Relaxed structures: SrPt4In

In SrPt4In, every Pt atom was replaced by Pd, Ag or Au. Each began in the structure of SrPt4In, and the atoms and the lattice relaxed within its symmetry.

SrPt4In (F-43m), relaxed in rev-vdW-DF2 (VASP):
{"group": "F-43m", "cell": {"a": 7.699}, "sites": [["In", "4c", 0.25, 0.25, 0.25], ["Pt", "16e", 0.1244, 0.1244, 0.6244], ["Sr", "4a", 0, 0, 0]]}

SrPt4In (F-43m), relaxed in rSCAN (VASP):
{"group": "F-43m", "cell": {"a": 7.691}, "sites": [["In", "4c", 0.25, 0.25, 0.25], ["Pt", "16e", 0.1244, 0.1244, 0.6244], ["Sr", "4a", 0, 0, 0]]}

SrPt4In (F-43m), relaxed in r2SCAN-L (VASP):
{"group": "F-43m", "cell": {"a": 7.751}, "sites": [["In", "4c", 0.25, 0.25, 0.25], ["Pt", "16e", 0.1244, 0.1244, 0.6244], ["Sr", "4a", 0, 0, 0]]}

SrPd4In (F-43m), relaxed in rev-vdW-DF2 (VASP):
{"group": "F-43m", "cell": {"a": 7.676}, "sites": [["In", "4c", 0.25, 0.25, 0.25], ["Pd", "16e", 0.1243, 0.1243, 0.6243], ["Sr", "4a", 0, 0, 0]]}

SrPd4In (F-43m), relaxed in rSCAN (VASP):
{"group": "F-43m", "cell": {"a": 7.677}, "sites": [["In", "4c", 0.25, 0.25, 0.25], ["Pd", "16e", 0.1242, 0.1242, 0.6242], ["Sr", "4a", 0, 0, 0]]}

SrPd4In (F-43m), relaxed in r2SCAN-L (VASP):
{"group": "F-43m", "cell": {"a": 7.732}, "sites": [["In", "4c", 0.25, 0.25, 0.25], ["Pd", "16e", 0.1243, 0.1243, 0.6243], ["Sr", "4a", 0, 0, 0]]}

SrAg4In (F-43m), relaxed in PBEsol (our DFT code):
{"group": "F-43m", "cell": {"a": 7.917}, "sites": [["Ag", "16e", 0.1244, 0.1244, 0.6244], ["In", "4c", 0.25, 0.25, 0.25], ["Sr", "4a", 0, 0, 0]]}

SrAg4In (F-43m), relaxed in rev-vdW-DF2 (VASP):
{"group": "F-43m", "cell": {"a": 8.005}, "sites": [["Ag", "16e", 0.1244, 0.1244, 0.6244], ["In", "4c", 0.25, 0.25, 0.25], ["Sr", "4a", 0, 0, 0]]}

SrAg4In (F-43m), relaxed in rSCAN (VASP):
{"group": "F-43m", "cell": {"a": 8.014}, "sites": [["Ag", "16e", 0.1244, 0.1244, 0.6244], ["In", "4c", 0.25, 0.25, 0.25], ["Sr", "4a", 0, 0, 0]]}

SrAg4In (F-43m), relaxed in r2SCAN-L (VASP):
{"group": "F-43m", "cell": {"a": 8.073}, "sites": [["Ag", "16e", 0.1245, 0.1245, 0.6245], ["In", "4c", 0.25, 0.25, 0.25], ["Sr", "4a", 0, 0, 0]]}

SrAu4In (F-43m), relaxed in rev-vdW-DF2 (VASP):
{"group": "F-43m", "cell": {"a": 8.003}, "sites": [["Au", "16e", 0.1246, 0.1246, 0.6246], ["In", "4c", 0.25, 0.25, 0.25], ["Sr", "4a", 0, 0, 0]]}

SrAu4In (F-43m), relaxed in rSCAN (VASP):
{"group": "F-43m", "cell": {"a": 8.006}, "sites": [["Au", "16e", 0.1246, 0.1246, 0.6246], ["In", "4c", 0.25, 0.25, 0.25], ["Sr", "4a", 0, 0, 0]]}

SrAu4In (F-43m), relaxed in r2SCAN-L (VASP):
{"group": "F-43m", "cell": {"a": 8.078}, "sites": [["Au", "16e", 0.1246, 0.1246, 0.6246], ["In", "4c", 0.25, 0.25, 0.25], ["Sr", "4a", 0, 0, 0]]}

SrAg4In (F-43m), held on the lattice of SrPt4In, relaxed in r2SCAN (our DFT code):
{"group": "F-43m", "cell": {"a": 7.684}, "sites": [["Ag", "16e", 0.1245, 0.1245, 0.6245], ["In", "4c", 0.25, 0.25, 0.25], ["Sr", "4a", 0, 0, 0]]}

SrAg4In (F-43m), held on the lattice of SrPt4In, relaxed in PBEsol (our DFT code):
{"group": "F-43m", "cell": {"a": 7.629}, "sites": [["Ag", "16e", 0.1245, 0.1245, 0.6245], ["In", "4c", 0.25, 0.25, 0.25], ["Sr", "4a", 0, 0, 0]]}

SrAg4In (F-43m), held on the lattice of SrPt4In, relaxed in rev-vdW-DF2 (VASP):
{"group": "F-43m", "cell": {"a": 7.699}, "sites": [["Ag", "16e", 0.1245, 0.1245, 0.6245], ["In", "4c", 0.25, 0.25, 0.25], ["Sr", "4a", 0, 0, 0]]}

SrAg4In (F-43m), held on the lattice of SrPt4In, relaxed in rSCAN (VASP):
{"group": "F-43m", "cell": {"a": 7.691}, "sites": [["Ag", "16e", 0.1245, 0.1245, 0.6245], ["In", "4c", 0.25, 0.25, 0.25], ["Sr", "4a", 0, 0, 0]]}

SrAg4In (F-43m), held on the lattice of SrPt4In, relaxed in r2SCAN-L (VASP):
{"group": "F-43m", "cell": {"a": 7.751}, "sites": [["Ag", "16e", 0.1245, 0.1245, 0.6245], ["In", "4c", 0.25, 0.25, 0.25], ["Sr", "4a", 0, 0, 0]]}
